Relaxed structures: BaIr2BAs

Shear strain was applied to BaIr2BAs between [110] and [001]. The strain is the decrease of the right angle between them, in hundredths of a radian. Only the atoms relaxed in the strained cells.

BaIr2BAs (I4mm), relaxed in PBEsol (VASP):
{"group": "I4mm", "cell": {"a": 3.976, "c": 11.904}, "sites": [["As", "2a", 0, 0, 0.6429], ["B", "2a", 0, 0, 0.328], ["Ba", "2a", 0, 0, 0.0012], ["Ir", "4b", 0, 0.5, 0.2635]]}

BaIr2BAs (I4mm), relaxed in MS-B86bl (VASP):
{"group": "I4mm", "cell": {"a": 3.985, "c": 12.155}, "sites": [["As", "2a", 0, 0, 0.646], ["B", "2a", 0, 0, 0.3264], ["Ba", "2a", 0, 0, 0.0009], ["Ir", "4b", 0, 0.5, 0.2629]]}

BaIr2BAs (I4mm), relaxed in LDA (SIESTA):
{"group": "I4mm", "cell": {"a": 3.956, "c": 11.808}, "sites": [["As", "2a", 0, 0, 0.6403], ["B", "2a", 0, 0, 0.3289], ["Ba", "2a", 0, 0, 0.0006], ["Ir", "4b", 0, 0.5, 0.2646]]}

BaIr2BAs (I4mm), +1.8% shear strain between [110] and [001], relaxed in r2SCAN (VASP):
{"group": "Cm", "cell": {"a": 5.659, "b": 5.658, "c": 6.656, "beta": 114.12}, "sites": [["As", "2a", 0.1488, 0.5, 0.2922], ["B", "2a", 0.3225, 0, 0.6507], ["Ba", "2a", 0.0037, 0, 0.0027], ["Ir", "4b", 0.012, 0.25, 0.5262]]}

BaIr2BAs (I4mm), +1.8% shear strain between [110] and [001], relaxed in PBEsol (VASP):
{"group": "Cm", "cell": {"a": 5.624, "b": 5.624, "c": 6.537, "beta": 114.44}, "sites": [["As", "2a", 0.1455, 0.5, 0.2857], ["B", "2a", 0.325, 0, 0.6559], ["Ba", "2a", 0.0035, 0, 0.0025], ["Ir", "4b", 0.0125, 0.25, 0.5269]]}

BaIr2BAs (I4mm), +1.8% shear strain between [110] and [001], relaxed in MS-B86bl (VASP):
{"group": "Cm", "cell": {"a": 5.636, "b": 5.636, "c": 6.654, "beta": 114.02}, "sites": [["As", "2a", 0.1487, 0.5, 0.292], ["B", "2a", 0.3234, 0, 0.6527], ["Ba", "2a", 0.0032, 0, 0.0019], ["Ir", "4b", 0.0118, 0.25, 0.5257]]}

BaIr2BAs (I4mm), +1.8% shear strain between [110] and [001], relaxed in LDA (SIESTA):
{"group": "Cm", "cell": {"a": 5.594, "b": 5.594, "c": 6.488, "beta": 114.5}, "sites": [["As", "2a", 0.1428, 0.5, 0.2805], ["B", "2a", 0.326, 0, 0.6577], ["Ba", "2a", 0.0028, 0, 0.0013], ["Ir", "4b", 0.0137, 0.2499, 0.5292]]}

BaIr2BAs (I4mm), +3.6% shear strain between [110] and [001], relaxed in r2SCAN (VASP):
{"group": "Cm", "cell": {"a": 5.659, "b": 5.658, "c": 6.61, "beta": 113.27}, "sites": [["As", "2a", 0.1514, 0.5, 0.2922], ["B", "2a", 0.3194, 0, 0.6506], ["Ba", "2a", 0.0063, 0, 0.003], ["Ir", "4b", 0.011, 0.25, 0.5261]]}

BaIr2BAs (I4mm), +3.6% shear strain between [110] and [001], relaxed in PBEsol (VASP):
{"group": "Cm", "cell": {"a": 5.624, "b": 5.624, "c": 6.492, "beta": 113.59}, "sites": [["As", "2a", 0.1481, 0.5, 0.2857], ["B", "2a", 0.322, 0, 0.6558], ["Ba", "2a", 0.006, 0, 0.0028], ["Ir", "4b", 0.0114, 0.2499, 0.5269]]}

BaIr2BAs (I4mm), +3.6% shear strain between [110] and [001], relaxed in MS-B86bl (VASP):
{"group": "Cm", "cell": {"a": 5.637, "b": 5.636, "c": 6.608, "beta": 113.17}, "sites": [["As", "2a", 0.1514, 0.5, 0.292], ["B", "2a", 0.3203, 0, 0.6525], ["Ba", "2a", 0.0057, 0, 0.0022], ["Ir", "4b", 0.0108, 0.25, 0.5256]]}

BaIr2BAs (I4mm), +3.6% shear strain between [110] and [001], relaxed in LDA (SIESTA):
{"group": "Cm", "cell": {"a": 5.595, "b": 5.594, "c": 6.443, "beta": 113.65}, "sites": [["As", "2a", 0.1454, 0.5, 0.2805], ["B", "2a", 0.3231, 0, 0.6575], ["Ba", "2a", 0.0052, 0, 0.0017], ["Ir", "4b", 0.0127, 0.2499, 0.5292]]}

BaIr2BAs (I4mm), +5.4% shear strain between [110] and [001], relaxed in r2SCAN (VASP):
{"group": "Cm", "cell": {"a": 5.661, "b": 5.658, "c": 6.565, "beta": 112.41}, "sites": [["As", "2a", 0.154, 0.5, 0.2921], ["B", "2a", 0.3163, 0, 0.6503], ["Ba", "2a", 0.0091, 0, 0.0035], ["Ir", "4b", 0.0098, 0.25, 0.526]]}

BaIr2BAs (I4mm), +5.4% shear strain between [110] and [001], relaxed in PBEsol (VASP):
{"group": "Cm", "cell": {"a": 5.626, "b": 5.624, "c": 6.447, "beta": 112.74}, "sites": [["As", "2a", 0.1507, 0.5, 0.2857], ["B", "2a", 0.3189, 0, 0.6554], ["Ba", "2a", 0.0087, 0, 0.0033], ["Ir", "4b", 0.0103, 0.2499, 0.5268]]}

BaIr2BAs (I4mm), +5.4% shear strain between [110] and [001], relaxed in MS-B86bl (VASP):
{"group": "Cm", "cell": {"a": 5.638, "b": 5.636, "c": 6.562, "beta": 112.31}, "sites": [["As", "2a", 0.1541, 0.5, 0.2919], ["B", "2a", 0.3172, 0, 0.6522], ["Ba", "2a", 0.0085, 0, 0.0028], ["Ir", "4b", 0.0097, 0.25, 0.5255]]}

BaIr2BAs (I4mm), +5.4% shear strain between [110] and [001], relaxed in LDA (SIESTA):
{"group": "Cm", "cell": {"a": 5.596, "b": 5.594, "c": 6.398, "beta": 112.8}, "sites": [["As", "2a", 0.1479, 0.5, 0.2805], ["B", "2a", 0.32, 0, 0.6571], ["Ba", "2a", 0.0079, 0, 0.0023], ["Ir", "4b", 0.0116, 0.2498, 0.5291]]}
